Computed properties of PbZn3SSe3 (Pmm2)

PbZn3SSe3 was built from PbCd3SSe3 (Pmm2; itself made from CdSe by substitution) by replacing Cd by Zn.

Method
The geometry is from HSE06 (VASP, 450 eV cutoff) under symmetry constraints. Single-point runs followed with MS2 (GPAW). Values from r2SCAN (VASP) and the machine-learned potential PET-OMAD-S follow a separate relaxation.

Computing times, on virtual CPUs of a shared Intel Xeon server
Method | k-points | One run
HSE06 (VASP) | 4×2×3 | not given
r2SCAN (VASP) | 6×3×4 | not given
MS2 (GPAW) | 6×3×4 | 7.9 min on 2 CPUs
DD-r2SCANH (VASP) | 3×2×2 | not given
PET-OMAD-S | n/a | under 1 s on 1 CPU
One run is the wall time to compute the 8-atom cell from scratch, at fixed geometry with those k-points, plus any analysis of its bands, orbitals and charges, which differs between methods. One run of DD-r2SCANH (VASP) leaves out the run for its permittivity. Semilocal runs correct the energies, forces and stresses of HSE06 (VASP) for a coarse k-mesh, and a single run's time leaves them out.

Spin-orbit coupling is left out of the properties listed below, though the crystal holds Pb. The formation energy's elemental references include the S8 molecule. The HSE06 k-mesh is coarse, which can put its gap about 0.05 eV off.

Properties
Property | Method and value
Band gap (eV) | HSE06 gives 1.39, r2SCAN gives 0.98, MS2 gives 0.82
Formation energy (eV/atom) | HSE06 gives −0.686, r2SCAN gives −0.695, PET-OMAD-S gives −0.543
Volume per atom (Å³) | HSE06 gives 25.60, r2SCAN gives 25.20, PET-OMAD-S gives 24.64
Harmonic-mean electron mass (m_e) | r2SCAN gives 0.283

In HSE06 the gap is indirect. SCAN+rVV10 in the program VASP has no result, as its relaxation didn't settle in 14 steps.

Stability
At 0 K, PBEsol in the program VASP finds it unstable against strain.

Structure
The crystal is orthorhombic, Pmm2 (No. 25), with a = 4.056 Å, b = 8.854 Å, c = 5.701 Å. Its sites are S 1a (0, 0, 0.728); Se 1b (0, 1/2, 0.846), 2h (1/2, 0.212, 0.227); Zn 2g (0, 0.213, 0.989), 1c (1/2, 0, 0.501); Pb 1d (1/2, 1/2, 0.493). Pb has 4 Se at 2.86 to 2.97 Å.